Computed properties of In2Ga3AlSb3As3 (Cm)

This crystal was derived from In2Ga3AlAs6 (Cm; itself made from GaAs by substitution) by replacing 50% of the As by Sb in an ordered pattern.

The geometry is from r2SCAN (VASP, 450 eV cutoff) under symmetry constraints. Values from PBEsol (VASP) and the machine-learned potential MACE-MPA-0+D3(BJ) follow a separate relaxation.

Computing times, on virtual CPUs of a shared server
Method | k-points | One run
r2SCAN (VASP) | 6×4×6 | not given
r2SCAN (GPAW) | 6×4×6 | 17 min on 8 CPUs
PBEsol (VASP) | 6×4×6 | not given
r2SCAN+rVV10 (VASP) | 6×4×6 | not given
MACE-MPA-0+D3(BJ) | n/a | under 1 s on 1 CPU
One run is the wall time to compute the 12-atom cell from scratch, at fixed geometry with those k-points, plus any analysis of its bands, orbitals and charges, which differs between methods.

Property | r2SCAN | PBEsol | MACE-MPA-0+D3(BJ)
Band gap (eV) | 0.14 | 0.00 | n/a
Formation energy (eV/atom) | −0.305 | −0.160 | −0.162
Volume per atom (Å³) | 27.58 | 27.33 | 27.44
Bulk modulus (GPa) | n/a | n/a | 56

The r2SCAN gap is so narrow that the bands may be crossed or inverted.

At 0 K, MACE-MPA-0+D3(BJ) finds no imaginary vibration in a supercell of 48 atoms. Its r2SCAN energy of mixing from In2Ga3AlAs6 and In2Ga3AlSb6 in the Cm structure is +25 meV/atom.

The crystal is monoclinic (Cm). Its primitive cell in extended XYZ format, in Å:
12
Lattice="0.8032 -4.1718 0 0.0137 0.0026 7.0378 -11.2698 -0.0065 -0.0146" pbc="T T T"
Al -0.816 -2.32 0.134
Ga -8.198 -3.742 0.054
Ga -5.472 -3.217 3.577
Ga -2.505 -0.482 3.432
Sb -0.963 -2.349 4.473
Sb -7.899 -3.684 4.47
Sb -5.734 -3.267 0.944
As -9.74 -1.875 0.757
As -4.764 -0.917 4.273
As -2.278 -0.439 0.944
In -9.684 -1.865 3.395
In -4.68 -0.901 6.931